Relaxed structures: Mg14AgIn

One point defect at a time was put into Mg14AgIn: Mg vacancy (site 2 of 5); Mg vacancy (site 3 of 5). The perfect cell has 32 atoms. Its lattice was held, and the atoms relaxed.

Mg14AgIn (P4/mmm), relaxed in optPBE-vdW (VASP):
{"group": "P4/mmm", "cell": {"a": 6.284, "c": 9.075}, "sites": [["Ag", "1b", 0, 0, 0.5], ["In", "1d", 0.5, 0.5, 0.5], ["Mg", "1a", 0, 0, 0], ["Mg", "1c", 0.5, 0.5, 0], ["Mg", "2e", 0, 0.5, 0.5], ["Mg", "2f", 0, 0.5, 0], ["Mg", "8r", 0.2463, 0.2463, 0.2549]]}

A neutral Mg vacancy (site 2 of 5) in Mg14AgIn (P4/mmm), 32-atom cell, relaxed in r2SCAN (our DFT code):
{"group": "I4/mmm", "cell": {"a": 8.854, "c": 17.915}, "sites": [["Ag", "4d", 0, 0.5, 0.25], ["In", "4e", 0, 0, 0.249], ["Mg", "2b", 0, 0, 0.5], ["Mg", "4c", 0, 0.5, 0], ["Mg", "8f", 0.25, 0.25, 0.25], ["Mg", "8h", 0.2455, 0.2455, 0], ["Mg", "16n", 0, 0.2525, 0.3718], ["Mg", "16n", 0, 0.256, 0.1294]]}

A neutral Mg vacancy (site 2 of 5) in Mg14AgIn (P4/mmm), 32-atom cell, relaxed in PBEsol (our DFT code):
{"group": "I4/mmm", "cell": {"a": 8.819, "c": 17.954}, "sites": [["Ag", "4d", 0, 0.5, 0.25], ["In", "4e", 0, 0, 0.2502], ["Mg", "2b", 0, 0, 0.5], ["Mg", "4c", 0, 0.5, 0], ["Mg", "8f", 0.25, 0.25, 0.25], ["Mg", "8h", 0.2431, 0.2431, 0], ["Mg", "16n", 0, 0.2531, 0.372], ["Mg", "16n", 0, 0.255, 0.1297]]}

A neutral Mg vacancy (site 2 of 5) in Mg14AgIn (P4/mmm), 32-atom cell, relaxed in optPBE-vdW (VASP):
{"group": "I4/mmm", "cell": {"a": 8.887, "c": 18.149}, "sites": [["Ag", "4d", 0, 0.5, 0.25], ["In", "4e", 0, 0, 0.2497], ["Mg", "2b", 0, 0, 0.5], ["Mg", "4c", 0, 0.5, 0], ["Mg", "8f", 0.25, 0.25, 0.25], ["Mg", "8h", 0.2441, 0.2441, 0], ["Mg", "16n", 0, 0.2525, 0.3731], ["Mg", "16n", 0, 0.2547, 0.1281]]}

A neutral Mg vacancy (site 3 of 5) in Mg14AgIn (P4/mmm), 32-atom cell, relaxed in r2SCAN (our DFT code):
{"group": "Fmmm", "cell": {"a": 12.522, "b": 12.522, "c": 17.915}, "sites": [["Ag", "8g", 0.2391, 0, 0.5], ["In", "8h", 0, 0.2474, 0.5], ["Mg", "4b", 0, 0, 0.5], ["Mg", "8c", 0, 0.25, 0.25], ["Mg", "8d", 0.25, 0, 0.25], ["Mg", "8e", 0.25, 0.25, 0], ["Mg", "8f", 0.25, 0.25, 0.25], ["Mg", "8i", 0, 0, 0.2469], ["Mg", "32p", 0.1254, 0.121, 0.1159], ["Mg", "32p", 0.1266, 0.1232, 0.3776]]}

A neutral Mg vacancy (site 3 of 5) in Mg14AgIn (P4/mmm), 32-atom cell, relaxed in PBEsol (our DFT code):
{"group": "Fmmm", "cell": {"a": 12.472, "b": 12.472, "c": 17.954}, "sites": [["Ag", "8g", 0.2383, 0, 0.5], ["In", "8h", 0, 0.2473, 0.5], ["Mg", "4b", 0, 0, 0.5], ["Mg", "8c", 0, 0.25, 0.25], ["Mg", "8d", 0.25, 0, 0.25], ["Mg", "8e", 0.25, 0.25, 0], ["Mg", "8f", 0.25, 0.25, 0.25], ["Mg", "8i", 0, 0, 0.2468], ["Mg", "32p", 0.1253, 0.1206, 0.1152], ["Mg", "32p", 0.1267, 0.1234, 0.3775]]}

A neutral Mg vacancy (site 3 of 5) in Mg14AgIn (P4/mmm), 32-atom cell, relaxed in optPBE-vdW (VASP):
{"group": "Fmmm", "cell": {"a": 12.568, "b": 12.568, "c": 18.149}, "sites": [["Ag", "8g", 0.2392, 0, 0.5], ["In", "8h", 0, 0.2491, 0.5], ["Mg", "4b", 0, 0, 0.5], ["Mg", "8c", 0, 0.25, 0.25], ["Mg", "8d", 0.25, 0, 0.25], ["Mg", "8e", 0.25, 0.25, 0], ["Mg", "8f", 0.25, 0.25, 0.25], ["Mg", "8i", 0, 0, 0.2468], ["Mg", "32p", 0.1256, 0.1212, 0.1172], ["Mg", "32p", 0.1263, 0.1234, 0.3764]]}
